Relaxed structures: Ag3BiS4

In Ag3BiS4, every Ag atom was replaced by Li, Na or Au. Each began in the structure of Ag3BiS4, and the atoms and the lattice relaxed within its symmetry.

Ag3BiS4 (I-42m), relaxed in MS1 (VASP):
{"group": "I-42m", "cell": {"a": 5.858, "c": 11.714}, "sites": [["Ag", "2a", 0, 0, 0], ["Ag", "4d", 0, 0.5, 0.25], ["Bi", "2b", 0, 0, 0.5], ["S", "8i", 0.2472, 0.2472, 0.8728]]}

Ag3BiS4 (I-42m), relaxed in rev-vdW-DF2 (CP2K):
{"group": "I-42m", "cell": {"a": 5.902, "c": 11.71}, "sites": [["Ag", "2a", 0, 0, 0], ["Ag", "4d", 0, 0.5, 0.25], ["Bi", "2b", 0, 0, 0.5], ["S", "8i", 0.2407, 0.2407, 0.8701]]}

Li3BiS4 (I-42m), relaxed in rev-vdW-DF2 (CP2K):
{"group": "I-42m", "cell": {"a": 5.713, "c": 11.096}, "sites": [["Bi", "2b", 0, 0, 0.5], ["Li", "2a", 0, 0, 0], ["Li", "4d", 0, 0.5, 0.25], ["S", "8i", 0.247, 0.247, 0.8679]]}

Na3BiS4 (I-42m), relaxed in rev-vdW-DF2 (CP2K):
{"group": "I-42m", "cell": {"a": 6.433, "c": 11.754}, "sites": [["Bi", "2b", 0, 0, 0.5], ["Na", "2a", 0, 0, 0], ["Na", "4d", 0, 0.5, 0.25], ["S", "8i", 0.2257, 0.2257, 0.3789]]}

Au3BiS4 (I-42m), unstable to distortion according to a learned potential, relaxed in LDA (GPAW):
{"group": "I-42m", "cell": {"a": 5.733, "c": 11.324}, "sites": [["Au", "2a", 0, 0, 0], ["Au", "4d", 0, 0.5, 0.25], ["Bi", "2b", 0, 0, 0.5], ["S", "8i", 0.2321, 0.2321, 0.8662]]}

Au3BiS4 (I-42m), unstable to distortion according to a learned potential, relaxed in MS1 (VASP):
{"group": "I-42m", "cell": {"a": 5.808, "c": 11.449}, "sites": [["Au", "2a", 0, 0, 0], ["Au", "4d", 0, 0.5, 0.25], ["Bi", "2b", 0, 0, 0.5], ["S", "8i", 0.2307, 0.2307, 0.8655]]}

Au3BiS4 (I-42m), unstable to distortion according to a learned potential, relaxed in rev-vdW-DF2 (CP2K):
{"group": "I-42m", "cell": {"a": 5.881, "c": 11.463}, "sites": [["Au", "2a", 0, 0, 0], ["Au", "4d", 0, 0.5, 0.25], ["Bi", "2b", 0, 0, 0.5], ["S", "8i", 0.2301, 0.2301, 0.8648]]}

Na3BiS4 (I-42m), held on the lattice of Ag3BiS4, relaxed in rev-vdW-DF2 (CP2K):
{"group": "I-42m", "cell": {"a": 5.901, "c": 11.712}, "sites": [["Bi", "2b", 0, 0, 0.5], ["Na", "2a", 0, 0, 0], ["Na", "4d", 0, 0.5, 0.25], ["S", "8i", 0.2374, 0.2374, 0.3775]]}
